Relaxed structures: Mo3Se4

In Mo3Se4, one Mo atom in 12 was replaced by Ti or W. All runs used one cell of 28 atoms, in which the atoms and the lattice relaxed.

Mo3Se4 (R-3), relaxed in r2SCAN:
{"group": "R-3", "cell": {"a": 9.77, "c": 11.351}, "sites": [["Mo", "18f", 0.0148, 0.1632, 0.4], ["Se", "6c", 0, 0, 0.2211], ["Se", "18f", 0.0128, 0.3761, 0.2509]]}

Mo3Se4 (R-3), relaxed in r2SCAN+rVV10:
{"group": "R-3", "cell": {"a": 9.598, "c": 11.255}, "sites": [["Mo", "18f", 0.0174, 0.1672, 0.3969], ["Se", "6c", 0, 0, 0.2165], ["Se", "18f", 0.0064, 0.3744, 0.2489]]}

Mo3Se4 (R-3), relaxed in HISS:
{"group": "R-3", "cell": {"a": 9.688, "c": 11.314}, "sites": [["Mo", "18f", 0.0145, 0.1623, 0.4012], ["Se", "6c", 0, 0, 0.2236], ["Se", "18f", 0.0136, 0.3765, 0.2507]]}

Mo3Se4 (R-3), relaxed in HSE06:
{"group": "R-3", "cell": {"a": 9.689, "c": 11.345}, "sites": [["Mo", "18f", 0.0155, 0.1639, 0.4009], ["Se", "6c", 0, 0, 0.2233], ["Se", "18f", 0.0119, 0.3764, 0.2506]]}

Ti substituting for Mo in Mo3Se4 (R-3), 1 in 12, relaxed in r2SCAN:
28
Lattice="4.9405 -3.0332 7.5473 -4.843 -2.9606 7.5138 0.0141 -5.5421 -7.3665" pbc="T T T"
Se 0.006 -5.634 -4.852
Ti -0.792 -3.945 -3.222
Mo -0.801 -6.926 -2.819
Mo 1.566 -5.823 -2.829
Se -1.21 -3.017 -0.874
Se 3.033 -5.999 -0.754
Mo -1.453 -5.602 -0.606
Mo 0.9 -4.445 -0.625
Mo 0.73 -7.117 -0.544
Se 0.092 -5.701 1.44
Se 3.155 -5.306 2.885
Se -1.91 -3.156 2.904
Se -1.179 -8.682 3.042
Se -3.259 -6.189 4.721
Se 1.295 -2.86 4.71
Se 2.062 -8.391 4.817
Se 0.113 -5.806 6.281
Se -1.645 -2.636 6.636
Mo -0.777 -7.077 8.31
Mo 1.624 -6.025 8.294
Mo -0.581 -4.463 8.305
Se 1.802 -3.438 8.434
Se 1.41 -8.568 8.545
Se -2.909 -5.58 8.488
Mo 0.926 -4.643 10.545
Mo 0.732 -7.314 10.647
Mo -1.461 -5.703 10.595
Se 0.079 -5.914 12.618

Ti substituting for Mo in Mo3Se4 (R-3), 1 in 12, relaxed in PBEsol:
28
Lattice="4.7732 -2.8707 7.5059 -4.7118 -2.8831 7.4614 -0.0417 -5.402 -7.3528" pbc="T T T"
Se -0.066 -5.484 -4.924
Ti -0.715 -3.857 -3.171
Mo -0.888 -6.766 -2.898
Mo 1.469 -5.678 -2.886
Se -1.228 -2.857 -0.903
Se 2.916 -5.877 -0.834
Mo -1.516 -5.391 -0.583
Mo 0.886 -4.271 -0.595
Mo 0.644 -6.975 -0.53
Se 0.025 -5.532 1.433
Se 3.012 -5.163 2.781
Se -1.829 -3.115 2.859
Se -1.2 -8.33 2.956
Se -3.104 -5.978 4.729
Se 1.247 -2.834 4.712
Se 1.892 -8.016 4.802
Se 0.029 -5.657 6.205
Se -1.662 -2.536 6.554
Mo -0.888 -6.899 8.181
Mo 1.551 -5.819 8.243
Mo -0.599 -4.233 8.207
Se -2.903 -5.334 8.449
Se 1.764 -3.258 8.445
Se 1.231 -8.355 8.483
Mo -1.464 -5.489 10.536
Mo 0.666 -7.086 10.581
Mo 0.944 -4.374 10.559
Se 0.102 -5.618 12.561

Ti substituting for Mo in Mo3Se4 (R-3), 1 in 12, relaxed in r2SCAN+rVV10:
28
Lattice="4.8682 -2.9894 7.4746 -4.8187 -2.9153 7.4729 0.0393 -5.4665 -7.3139" pbc="T T T"
Se 0.027 -5.558 -4.871
Ti -0.744 -3.904 -3.204
Mo -0.787 -6.839 -2.824
Mo 1.58 -5.761 -2.835
Se -1.185 -2.936 -0.885
Se 3.023 -5.939 -0.757
Mo -1.463 -5.508 -0.572
Mo 0.911 -4.375 -0.603
Mo 0.717 -7.041 -0.523
Se 0.084 -5.619 1.465
Se 3.09 -5.227 2.856
Se -1.862 -3.13 2.857
Se -1.172 -8.52 3.007
Se -3.195 -6.085 4.713
Se 1.251 -2.867 4.695
Se 2.008 -8.254 4.773
Se 0.098 -5.721 6.197
Se -1.689 -2.602 6.573
Mo 1.613 -5.963 8.191
Mo -0.602 -4.369 8.214
Mo -0.818 -6.968 8.251
Se 1.795 -3.389 8.374
Se 1.346 -8.485 8.473
Se -2.935 -5.453 8.457
Mo 0.903 -4.577 10.475
Mo 0.701 -7.211 10.568
Mo -1.508 -5.593 10.562
Se 0.017 -5.836 12.559

Ti substituting for Mo in Mo3Se4 (R-3), 1 in 12, relaxed in HSE06:
28
Lattice="5.0288 -3.0112 7.5602 -4.7824 -2.8744 7.4563 -0.0026 -5.5951 -7.4053" pbc="T T T"
Se 0.018 -5.655 -4.83
Ti -0.836 -3.949 -3.249
Mo -0.754 -6.959 -2.81
Mo 1.586 -5.834 -2.848
Se -1.176 -3.052 -0.887
Se 3.061 -5.991 -0.795
Se -1.619 -8.185 -0.733
Mo -1.41 -5.633 -0.666
Mo 0.917 -4.479 -0.673
Mo 0.763 -7.095 -0.649
Se 0.089 -5.736 1.367
Se 3.205 -5.316 2.847
Se -1.916 -3.11 2.886
Se -1.034 -8.66 3.019
Se -3.227 -6.141 4.618
Se 1.316 -2.83 4.667
Se 2.177 -8.416 4.797
Se 0.263 -5.757 6.255
Mo -0.665 -6.985 8.194
Mo 1.717 -5.92 8.301
Mo -0.423 -4.399 8.307
Se -2.768 -5.584 8.428
Se 1.939 -3.38 8.384
Se 1.49 -8.483 8.512
Mo -1.332 -5.579 10.522
Mo 1.047 -4.561 10.47
Mo 0.815 -7.214 10.585
Se 0.17 -5.828 12.537

W substituting for Mo in Mo3Se4 (R-3), 1 in 12, relaxed in r2SCAN:
28
Lattice="4.9168 -2.8269 7.5805 -4.8739 -2.8125 7.5587 -0.0088 -5.6167 -7.5613" pbc="T T T"
Se -0.008 -5.609 -5.057
Mo -0.86 -6.89 -3.006
Mo 1.529 -5.765 -3.017
W -0.641 -4.237 -3.043
Se -1.269 -2.906 -0.956
Se -1.718 -8.079 -0.92
Se 2.991 -5.872 -0.932
Mo 0.657 -7.006 -0.755
Mo -1.517 -5.505 -0.754
Mo 0.881 -4.379 -0.731
Se -0.011 -5.627 1.283
Se -1.895 -3.052 2.83
Se -1.249 -8.536 2.859
Se 3.194 -5.281 2.874
Se 1.941 -8.168 4.731
Se -3.176 -5.966 4.722
Se 1.275 -2.73 4.719
Se 0.03 -5.646 6.299
Mo -0.834 -6.896 8.334
Mo 1.555 -5.76 8.328
Mo -0.618 -4.258 8.328
Se 1.297 -8.349 8.505
Se -2.954 -5.387 8.515
Se 1.737 -3.17 8.509
Mo 0.692 -7.007 10.595
Mo -1.488 -5.505 10.603
Mo 0.906 -4.377 10.602
Se 0.028 -5.623 12.632

W substituting for Mo in Mo3Se4 (R-3), 1 in 12, relaxed in PBEsol:
28
Lattice="4.7296 -2.7414 7.4626 -4.7248 -2.7406 7.4598 -0.0017 -5.4613 -7.4535" pbc="T T T"
Se -0.022 -5.444 -5.052
W -0.627 -4.041 -3.066
Mo -0.897 -6.719 -3.026
Mo 1.528 -5.631 -3.021
Se 2.935 -5.795 -0.935
Mo 0.639 -6.897 -0.665
Mo -1.522 -5.304 -0.691
Mo 0.899 -4.223 -0.683
Se -3.522 -5.428 0.949
Se 1.746 -8.554 0.972
Se 1.79 -2.434 0.954
Se 0.018 -5.491 1.325
Se -1.204 -8.242 2.791
Se 2.977 -5.119 2.78
Se -1.788 -3.042 2.779
Se 1.795 -7.874 4.682
Se -3 -5.808 4.68
Se 1.2 -2.714 4.696
Se 0.001 -5.486 6.141
Se 3.522 -5.498 6.486
Se -1.725 -2.395 6.519
Mo -0.903 -6.725 8.15
Mo 1.541 -5.632 8.144
Mo -0.624 -4.073 8.155
Mo 0.63 -6.882 10.501
Mo -1.535 -5.315 10.515
Mo 0.909 -4.231 10.51
Se 0.005 -5.47 12.517

W substituting for Mo in Mo3Se4 (R-3), 1 in 12, relaxed in r2SCAN+rVV10:
28
Lattice="4.812 -2.7779 7.494 -4.788 -2.7619 7.4849 0.0019 -5.5418 -7.4903" pbc="T T T"
Se -0.005 -5.5 -5.075
W -0.621 -4.127 -3.085
Mo -0.86 -6.794 -3.018
Mo 1.527 -5.692 -3.017
Se 2.967 -5.857 -0.937
Mo 0.651 -6.954 -0.681
Mo -1.504 -5.396 -0.721
Mo 0.878 -4.299 -0.713
Se 1.772 -8.665 0.964
Se 1.832 -2.53 0.966
Se 0.01 -5.581 1.323
Se -1.212 -8.371 2.818
Se 3.049 -5.194 2.796
Se -1.817 -3.017 2.781
Se 1.865 -7.991 4.683
Se -3.073 -5.855 4.67
Se 1.242 -2.724 4.719
Se 0.028 -5.575 6.168
Se 3.572 -5.597 6.499
Se -1.711 -2.44 6.565
Mo -0.876 -6.794 8.185
Mo 1.552 -5.674 8.179
Mo -0.615 -4.17 8.226
Se 1.249 -8.249 8.411
Mo 0.655 -6.911 10.493
Mo -1.516 -5.397 10.55
Mo 0.916 -4.292 10.543
Se 0.007 -5.509 12.557
